Relaxed structures: ScRh

In ScRh, a fraction x of the Rh atoms was replaced by Au. Every composition used one cell of 6 atoms with 3 of these sites, and the atoms and the lattice relaxed.

ScRh (R-3m), relaxed in PBEsol (VASP):
{"group": "R-3m", "cell": {"a": 4.506, "c": 5.526}, "sites": [["Rh", "3a", 0, 0, 0], ["Sc", "3b", 0, 0, 0.5]]}

ScRh (R-3m), relaxed in rSCAN (VASP):
{"group": "R-3m", "cell": {"a": 4.541, "c": 5.573}, "sites": [["Rh", "3a", 0, 0, 0], ["Sc", "3b", 0, 0, 0.5]]}

Sc3Rh2Au (P-3m1), relaxed in rSCAN (VASP):
{"group": "P-3m1", "cell": {"a": 4.623, "c": 5.7}, "sites": [["Au", "1a", 0, 0, 0], ["Rh", "2d", "1/3", "2/3", 0.662], ["Sc", "1b", 0, 0, 0.5], ["Sc", "2d", "1/3", "2/3", 0.1793]]}
